Relaxed structures: Ag3LaGa2O6

A uniaxial stress strained Ag3LaGa2O6 along [100]. Positive strain is tensile. Indices refer to the conventional cell of the ordered crystal (C2/m). The atoms and the rest of the lattice relaxed, so that the only stress is the imposed one.

Ag3LaGa2O6 (C2/m), -2% uniaxial strain along [100], relaxed in HSE06:
{"group": "C2/m", "cell": {"a": 5.468, "b": 9.766, "c": 6.499, "beta": 105.99}, "sites": [["Ag", "2a", 0, 0, 0], ["Ag", "4g", 0, 0.3157, 0], ["Ga", "4h", 0, 0.1674, 0.5], ["La", "2d", 0, 0.5, 0.5], ["O", "4i", 0.0551, 0, 0.3293], ["O", "8j", 0.1365, 0.3075, 0.3316]]}

Ag3LaGa2O6 (C2/m), -2% uniaxial strain along [100], relaxed in PBEsol:
{"group": "C2/m", "cell": {"a": 5.433, "b": 9.711, "c": 6.468, "beta": 106.07}, "sites": [["Ag", "2a", 0, 0, 0], ["Ag", "4g", 0, 0.3135, 0], ["Ga", "4h", 0, 0.1672, 0.5], ["La", "2d", 0, 0.5, 0.5], ["O", "4i", 0.0524, 0, 0.3275], ["O", "8j", 0.1351, 0.307, 0.33]]}

Ag3LaGa2O6 (C2/m), -2% uniaxial strain along [100], relaxed in r2SCAN:
{"group": "C2/m", "cell": {"a": 5.445, "b": 9.731, "c": 6.509, "beta": 105.84}, "sites": [["Ag", "2a", 0, 0, 0], ["Ag", "4g", 0, 0.3142, 0], ["Ga", "4h", 0, 0.1673, 0.5], ["La", "2d", 0, 0.5, 0.5], ["O", "4i", 0.0521, 0, 0.3286], ["O", "8j", 0.1371, 0.3062, 0.331]]}

Ag3LaGa2O6 (C2/m), -1% uniaxial strain along [100], relaxed in HSE06:
{"group": "C2/m", "cell": {"a": 5.524, "b": 9.724, "c": 6.496, "beta": 106.14}, "sites": [["Ag", "2a", 0, 0, 0], ["Ag", "4g", 0, 0.3154, 0], ["Ga", "4h", 0, 0.167, 0.5], ["La", "2d", 0, 0.5, 0.5], ["O", "4i", 0.0569, 0, 0.3301], ["O", "8j", 0.137, 0.3075, 0.3317]]}

Ag3LaGa2O6 (C2/m), -1% uniaxial strain along [100], relaxed in PBEsol:
{"group": "C2/m", "cell": {"a": 5.488, "b": 9.669, "c": 6.466, "beta": 106.22}, "sites": [["Ag", "2a", 0, 0, 0], ["Ag", "4g", 0, 0.3133, 0], ["Ga", "4h", 0, 0.1669, 0.5], ["La", "2d", 0, 0.5, 0.5], ["O", "4i", 0.0545, 0, 0.3283], ["O", "8j", 0.1359, 0.307, 0.3301]]}

Ag3LaGa2O6 (C2/m), -1% uniaxial strain along [100], relaxed in r2SCAN:
{"group": "C2/m", "cell": {"a": 5.501, "b": 9.688, "c": 6.507, "beta": 105.99}, "sites": [["Ag", "2a", 0, 0, 0], ["Ag", "4g", 0, 0.314, 0], ["Ga", "4h", 0, 0.1669, 0.5], ["La", "2d", 0, 0.5, 0.5], ["O", "4i", 0.0541, 0, 0.3294], ["O", "8j", 0.1378, 0.3062, 0.3311]]}

Ag3LaGa2O6 (C2/m), +1% uniaxial strain along [100], relaxed in HSE06:
{"group": "C2/m", "cell": {"a": 5.635, "b": 9.649, "c": 6.49, "beta": 106.4}, "sites": [["Ag", "2a", 0, 0, 0], ["Ag", "4g", 0, 0.3151, 0], ["Ga", "4h", 0, 0.1663, 0.5], ["La", "2d", 0, 0.5, 0.5], ["O", "4i", 0.0602, 0, 0.3317], ["O", "8j", 0.1373, 0.3074, 0.3319]]}

Ag3LaGa2O6 (C2/m), +1% uniaxial strain along [100], relaxed in PBEsol:
{"group": "C2/m", "cell": {"a": 5.599, "b": 9.593, "c": 6.459, "beta": 106.52}, "sites": [["Ag", "2a", 0, 0, 0], ["Ag", "4g", 0, 0.3129, 0], ["Ga", "4h", 0, 0.1663, 0.5], ["La", "2d", 0, 0.5, 0.5], ["O", "4i", 0.0582, 0, 0.3299], ["O", "8j", 0.137, 0.307, 0.3304]]}

Ag3LaGa2O6 (C2/m), +1% uniaxial strain along [100], relaxed in r2SCAN:
{"group": "C2/m", "cell": {"a": 5.612, "b": 9.612, "c": 6.501, "beta": 106.28}, "sites": [["Ag", "2a", 0, 0, 0], ["Ag", "4g", 0, 0.3136, 0], ["Ga", "4h", 0, 0.1663, 0.5], ["La", "2d", 0, 0.5, 0.5], ["O", "4i", 0.0575, 0, 0.3309], ["O", "8j", 0.1387, 0.3063, 0.3313]]}

Ag3LaGa2O6 (C2/m), +2% uniaxial strain along [100], relaxed in HSE06:
{"group": "C2/m", "cell": {"a": 5.691, "b": 9.615, "c": 6.486, "beta": 106.49}, "sites": [["Ag", "2a", 0, 0, 0], ["Ag", "4g", 0, 0.3149, 0], ["Ga", "4h", 0, 0.1659, 0.5], ["La", "2d", 0, 0.5, 0.5], ["O", "4i", 0.0617, 0, 0.3325], ["O", "8j", 0.1373, 0.3074, 0.332]]}

Ag3LaGa2O6 (C2/m), +2% uniaxial strain along [100], relaxed in PBEsol:
{"group": "C2/m", "cell": {"a": 5.655, "b": 9.56, "c": 6.455, "beta": 106.62}, "sites": [["Ag", "2a", 0, 0, 0], ["Ag", "4g", 0, 0.3129, 0], ["Ga", "4h", 0, 0.166, 0.5], ["La", "2d", 0, 0.5, 0.5], ["O", "4i", 0.0599, 0, 0.3307], ["O", "8j", 0.1374, 0.3071, 0.3305]]}

Ag3LaGa2O6 (C2/m), +2% uniaxial strain along [100], relaxed in r2SCAN:
{"group": "C2/m", "cell": {"a": 5.667, "b": 9.578, "c": 6.498, "beta": 106.4}, "sites": [["Ag", "2a", 0, 0, 0], ["Ag", "4g", 0, 0.3135, 0], ["Ga", "4h", 0, 0.1659, 0.5], ["La", "2d", 0, 0.5, 0.5], ["O", "4i", 0.0591, 0, 0.3317], ["O", "8j", 0.1388, 0.3063, 0.3314]]}

Ag3LaGa2O6 (C2/m), +2% uniaxial strain along [100], other dimensions held, relaxed in HSE06:
{"group": "C2/m", "cell": {"a": 5.691, "b": 9.685, "c": 6.504, "beta": 106.58}, "sites": [["Ag", "2a", 0, 0, 0], ["Ag", "4g", 0, 0.3141, 0], ["Ga", "4h", 0, 0.1661, 0.5], ["La", "2d", 0, 0.5, 0.5], ["O", "4i", 0.0613, 0, 0.3326], ["O", "8j", 0.1364, 0.3076, 0.3325]]}

Ag3LaGa2O6 (C2/m), +2% uniaxial strain along [100], other dimensions held, relaxed in PBEsol:
{"group": "C2/m", "cell": {"a": 5.655, "b": 9.63, "c": 6.473, "beta": 106.67}, "sites": [["Ag", "2a", 0, 0, 0], ["Ag", "4g", 0, 0.3116, 0], ["Ga", "4h", 0, 0.1662, 0.5], ["La", "2d", 0, 0.5, 0.5], ["O", "4i", 0.0596, 0, 0.3308], ["O", "8j", 0.1364, 0.3073, 0.3309]]}

Ag3LaGa2O6 (C2/m), +2% uniaxial strain along [100], other dimensions held, relaxed in r2SCAN:
{"group": "C2/m", "cell": {"a": 5.667, "b": 9.649, "c": 6.515, "beta": 106.45}, "sites": [["Ag", "2a", 0, 0, 0], ["Ag", "4g", 0, 0.3124, 0], ["Ga", "4h", 0, 0.1661, 0.5], ["La", "2d", 0, 0.5, 0.5], ["O", "4i", 0.0588, 0, 0.3319], ["O", "8j", 0.1379, 0.3065, 0.3318]]}
